Relaxed structures: Co2AlSi2

The amount of Mg in Co2AlSi2 was varied, by putting it in place of one Si atom in cells of 30, 15 and 10 atoms. In each cell the atoms and the lattice relaxed.

Co2AlSi2 (P-3m1), relaxed in N12 (VASP):
{"group": "P-3m1", "cell": {"a": 3.891, "c": 4.582}, "sites": [["Al", "1a", 0, 0, 0], ["Co", "2d", "1/3", "2/3", 0.837], ["Si", "2d", "1/3", "2/3", 0.3474]]}

Mg substituting for Si in Co2AlSi2 (P-3m1), 8.33% Mg, relaxed in r2SCAN (our DFT code):
{"group": "P31m", "cell": {"a": 6.771, "c": 9.265}, "sites": [["Al", "3c", 0, 0.6673, 0.9989], ["Al", "3c", 0, 0.6733, 0.497], ["Co", "1a", 0, 0, 0.4118], ["Co", "1a", 0, 0, 0.9368], ["Co", "2b", "1/3", "2/3", 0.4167], ["Co", "2b", "1/3", "2/3", 0.9203], ["Co", "3c", 0, 0.3372, 0.0821], ["Co", "3c", 0, 0.35, 0.5779], ["Mg", "1a", 0, 0, 0.6809], ["Si", "1a", 0, 0, 0.1756], ["Si", "2b", "1/3", "2/3", 0.1737], ["Si", "2b", "1/3", "2/3", 0.6739], ["Si", "3c", 0, 0.3348, 0.3257], ["Si", "3c", 0, 0.3386, 0.8269]]}

Mg substituting for Si in Co2AlSi2 (P-3m1), 8.33% Mg, relaxed in PBEsol (our DFT code):
{"group": "P31m", "cell": {"a": 6.772, "c": 9.262}, "sites": [["Al", "3c", 0, 0.6673, 0.999], ["Al", "3c", 0, 0.674, 0.4973], ["Co", "1a", 0, 0, 0.4114], ["Co", "1a", 0, 0, 0.9367], ["Co", "2b", "1/3", "2/3", 0.4168], ["Co", "2b", "1/3", "2/3", 0.9203], ["Co", "3c", 0, 0.3372, 0.082], ["Co", "3c", 0, 0.3505, 0.5778], ["Mg", "1a", 0, 0, 0.6807], ["Si", "1a", 0, 0, 0.1754], ["Si", "2b", "1/3", "2/3", 0.1737], ["Si", "2b", "1/3", "2/3", 0.6739], ["Si", "3c", 0, 0.3352, 0.3258], ["Si", "3c", 0, 0.3382, 0.8268]]}

Mg substituting for Si in Co2AlSi2 (P-3m1), 8.33% Mg, relaxed in N12 (VASP):
{"group": "P31m", "cell": {"a": 6.76, "c": 9.258}, "sites": [["Al", "3c", 0, 0.6673, 0.9984], ["Al", "3c", 0, 0.6738, 0.4977], ["Co", "1a", 0, 0, 0.4119], ["Co", "1a", 0, 0, 0.9365], ["Co", "2b", "1/3", "2/3", 0.4154], ["Co", "2b", "1/3", "2/3", 0.9191], ["Co", "3c", 0, 0.3373, 0.0828], ["Co", "3c", 0, 0.3493, 0.5786], ["Mg", "1a", 0, 0, 0.6821], ["Si", "1a", 0, 0, 0.1753], ["Si", "2b", "1/3", "2/3", 0.173], ["Si", "2b", "1/3", "2/3", 0.6735], ["Si", "3c", 0, 0.3349, 0.3261], ["Si", "3c", 0, 0.3377, 0.8271]]}

Mg substituting for Si in Co2AlSi2 (P-3m1), 8.33% Mg, relaxed in HSE06 (our DFT code):
{"group": "P31m", "cell": {"a": 6.742, "c": 9.215}, "sites": [["Al", "3c", 0, 0.6678, 0.9994], ["Al", "3c", 0, 0.673, 0.4971], ["Co", "1a", 0, 0, 0.4116], ["Co", "1a", 0, 0, 0.9368], ["Co", "2b", "1/3", "2/3", 0.4165], ["Co", "2b", "1/3", "2/3", 0.9207], ["Co", "3c", 0, 0.3373, 0.0819], ["Co", "3c", 0, 0.35, 0.5776], ["Mg", "1a", 0, 0, 0.6811], ["Si", "1a", 0, 0, 0.1755], ["Si", "2b", "1/3", "2/3", 0.1736], ["Si", "2b", "1/3", "2/3", 0.6738], ["Si", "3c", 0, 0.3346, 0.3256], ["Si", "3c", 0, 0.3404, 0.827]]}

Mg substituting for Si in Co2AlSi2 (P-3m1), 16.7% Mg, relaxed in r2SCAN (our DFT code):
15
Lattice="-3.9304 0 4.6712 1.9652 -3.4038 4.6712 1.9652 3.4038 4.6712" pbc="T T T"
Al 1.962 -3.36 4.708
Al 0.04 -0.019 4.708
Co -1.965 -1.135 5.273
Co 0 2.269 5.432
Co 1.965 -1.135 5.499
Si 0.026 -2.286 6.29
Si 1.937 1.12 6.29
Si -1.964 1.166 6.29
Mg -1.965 -1.135 7.657
Si 1.965 -1.135 7.738
Si 0 2.269 7.686
Co 0.093 -2.316 8.604
Co 1.879 1.077 8.604
Co -1.972 1.238 8.604
Al -0.037 -0.025 9.379

Mg substituting for Si in Co2AlSi2 (P-3m1), 16.7% Mg, relaxed in PBEsol (our DFT code):
15
Lattice="-3.9294 0 4.6688 1.9647 -3.403 4.6688 1.9647 3.403 4.6688" pbc="T T T"
Al 1.961 -3.354 4.702
Al 0.044 -0.022 4.702
Co -1.965 -1.134 5.269
Co 0 2.269 5.427
Co 1.965 -1.134 5.502
Si 0.022 -2.285 6.288
Si 1.94 1.124 6.288
Si -1.962 1.161 6.288
Mg -1.965 -1.134 7.655
Si 1.965 -1.134 7.738
Si 0 2.269 7.682
Co 0.096 -2.316 8.602
Co 1.876 1.075 8.602
Co -1.972 1.241 8.602
Al -0.041 -0.027 9.37

Mg substituting for Si in Co2AlSi2 (P-3m1), 16.7% Mg, relaxed in N12 (VASP):
15
Lattice="-3.9194 0 4.6635 1.9597 -3.3943 4.6635 1.9597 3.3943 4.6635" pbc="T T T"
Al 1.958 -3.348 4.7
Al 0.041 -0.022 4.7
Co -1.96 -1.131 5.27
Co 0 2.263 5.436
Co 1.96 -1.131 5.492
Si 0.018 -2.277 6.277
Si 1.938 1.123 6.277
Si -1.956 1.154 6.277
Mg -1.96 -1.131 7.636
Si 1.96 -1.131 7.729
Si 0 2.263 7.681
Co 0.09 -2.3 8.586
Co 1.883 1.072 8.586
Co -1.972 1.228 8.586
Al -0.04 -0.025 9.363

Mg substituting for Si in Co2AlSi2 (P-3m1), 16.7% Mg, relaxed in HSE06 (our DFT code):
15
Lattice="-3.9109 0 4.6498 1.9555 -3.387 4.6498 1.9555 3.387 4.6498" pbc="T T T"
Al 1.954 -3.349 4.682
Al 0.033 -0.018 4.682
Co -1.955 -1.129 5.255
Co 0 2.258 5.403
Co 1.955 -1.129 5.481
Si 0.039 -2.284 6.26
Si 1.913 1.108 6.26
Si -1.953 1.176 6.26
Mg -1.955 -1.129 7.622
Si 1.955 -1.129 7.708
Si 0 2.258 7.652
Co 0.086 -2.306 8.567
Co 1.87 1.079 8.567
Co -1.957 1.228 8.567
Al -0.032 -0.02 9.332

Mg substituting for Si in Co2AlSi2 (P-3m1), 25% Mg, relaxed in r2SCAN (our DFT code):
10
Lattice="1.9683 -3.4092 0 1.9683 3.4092 0 0 0 9.5225" pbc="T T T"
Al 0 0 0.02
Co 1.968 -1.136 0.574
Si 1.968 1.136 1.566
Mg 1.968 -1.136 3.03
Co 1.968 1.136 4.164
Al 0 0 4.849
Co 1.968 -1.136 5.642
Si 1.968 1.136 6.453
Si 1.968 -1.136 7.853
Co 1.968 1.136 8.699

Mg substituting for Si in Co2AlSi2 (P-3m1), 25% Mg, relaxed in PBEsol (our DFT code):
10
Lattice="1.968 -3.4087 0 1.968 3.4087 0 0 0 9.5044" pbc="T T T"
Al 0 0 0.015
Co 1.968 -1.136 0.576
Si 1.968 1.136 1.573
Mg 1.968 -1.136 3.026
Co 1.968 1.136 4.154
Al 0 0 4.83
Co 1.968 -1.136 5.63
Si 1.968 1.136 6.438
Si 1.968 -1.136 7.84
Co 1.968 1.136 8.687

Mg substituting for Si in Co2AlSi2 (P-3m1), 25% Mg, relaxed in LDA (VASP):
10
Lattice="1.9531 -3.3828 0 1.9531 3.3828 0 0 0 9.436" pbc="T T T"
Al 0 0 0.019
Co 1.953 -1.128 0.58
Si 1.953 1.128 1.569
Mg 1.953 -1.128 3.008
Co 1.953 1.128 4.114
Al 0 0 4.783
Co 1.953 -1.128 5.586
Si 1.953 1.128 6.388
Si 1.953 -1.128 7.788
Co 1.953 1.128 8.628

Mg substituting for Si in Co2AlSi2 (P-3m1), 25% Mg, relaxed in N12 (VASP):
10
Lattice="1.9629 -3.3999 0 1.9629 3.3999 0 0 0 9.4728" pbc="T T T"
Al 0 0 0.039
Co 1.963 -1.133 0.578
Si 1.963 1.133 1.579
Mg 1.963 -1.133 3
Co 1.963 1.133 4.128
Al 0 0 4.815
Co 1.963 -1.133 5.609
Si 1.963 1.133 6.409
Si 1.963 -1.133 7.818
Co 1.963 1.133 8.652

Mg substituting for Si in Co2AlSi2 (P-3m1), 25% Mg, relaxed in HSE06 (our DFT code):
10
Lattice="1.9581 -3.3915 0 1.9581 3.3915 0 0 0 9.494" pbc="T T T"
Al 0 0 0.007
Co 1.958 -1.131 0.57
Si 1.958 1.131 1.551
Mg 1.958 -1.131 3.022
Co 1.958 1.131 4.159
Al 0 0 4.836
Co 1.958 -1.131 5.638
Si 1.958 1.131 6.436
Si 1.958 -1.131 7.834
Co 1.958 1.131 8.67
